Relaxed structures: WMo2VS8

Biaxial strain was applied to WMo2VS8 in the (0001) plane. Positive strain is tensile. The atoms and the rest of the lattice relaxed, so that the only stress is the imposed one.

WMo2VS8 (P3m1), -1.5% biaxial strain in the (0001) plane, spin-polarized, relaxed in PBE+D3(BJ) (VASP):
{"group": "P3m1", "cell": {"a": 3.101, "c": 24.031}, "sites": [["Mo", "1a", 0, 0, 0.1247], ["Mo", "1c", "2/3", "1/3", 0.8725], ["S", "1a", 0, 0, 0.311], ["S", "1a", 0, 0, 0.4437], ["S", "1a", 0, 0, 0.8068], ["S", "1a", 0, 0, 0.9383], ["S", "1c", "2/3", "1/3", 0.0589], ["S", "1c", "2/3", "1/3", 0.1905], ["S", "1c", "2/3", "1/3", 0.5633], ["S", "1c", "2/3", "1/3", 0.6874], ["V", "1a", 0, 0, 0.6254], ["W", "1c", "2/3", "1/3", 0.3774]]}

WMo2VS8 (P3m1), +1.5% biaxial strain in the (0001) plane, spin-polarized, relaxed in PBE+D3(BJ) (VASP):
{"group": "P3m1", "cell": {"a": 3.195, "c": 23.787}, "sites": [["Mo", "1a", 0, 0, 0.1246], ["Mo", "1c", "2/3", "1/3", 0.8725], ["S", "1a", 0, 0, 0.3119], ["S", "1a", 0, 0, 0.443], ["S", "1a", 0, 0, 0.8074], ["S", "1a", 0, 0, 0.9376], ["S", "1c", "2/3", "1/3", 0.0595], ["S", "1c", "2/3", "1/3", 0.1898], ["S", "1c", "2/3", "1/3", 0.5638], ["S", "1c", "2/3", "1/3", 0.6871], ["V", "1a", 0, 0, 0.6255], ["W", "1c", "2/3", "1/3", 0.3775]]}

WMo2VS8 (P3m1), +3% biaxial strain in the (0001) plane, spin-polarized, relaxed in PBE+D3(BJ) (VASP):
{"group": "P3m1", "cell": {"a": 3.242, "c": 23.676}, "sites": [["Mo", "1a", 0, 0, 0.1246], ["Mo", "1c", "2/3", "1/3", 0.8724], ["S", "1a", 0, 0, 0.3123], ["S", "1a", 0, 0, 0.4427], ["S", "1a", 0, 0, 0.8076], ["S", "1a", 0, 0, 0.9372], ["S", "1c", "2/3", "1/3", 0.0598], ["S", "1c", "2/3", "1/3", 0.1894], ["S", "1c", "2/3", "1/3", 0.5641], ["S", "1c", "2/3", "1/3", 0.6869], ["V", "1a", 0, 0, 0.6255], ["W", "1c", "2/3", "1/3", 0.3775]]}

WMo2VS8 (P3m1), +3% biaxial strain in the (0001) plane, other dimensions held, spin-polarized, relaxed in PBE+D3(BJ) (VASP):
{"group": "P3m1", "cell": {"a": 3.242, "c": 23.904}, "sites": [["Mo", "1a", 0, 0, 0.1246], ["Mo", "1c", "2/3", "1/3", 0.8725], ["S", "1a", 0, 0, 0.3128], ["S", "1a", 0, 0, 0.442], ["S", "1a", 0, 0, 0.8083], ["S", "1a", 0, 0, 0.9367], ["S", "1c", "2/3", "1/3", 0.0604], ["S", "1c", "2/3", "1/3", 0.1889], ["S", "1c", "2/3", "1/3", 0.5645], ["S", "1c", "2/3", "1/3", 0.6864], ["V", "1a", 0, 0, 0.6255], ["W", "1c", "2/3", "1/3", 0.3774]]}
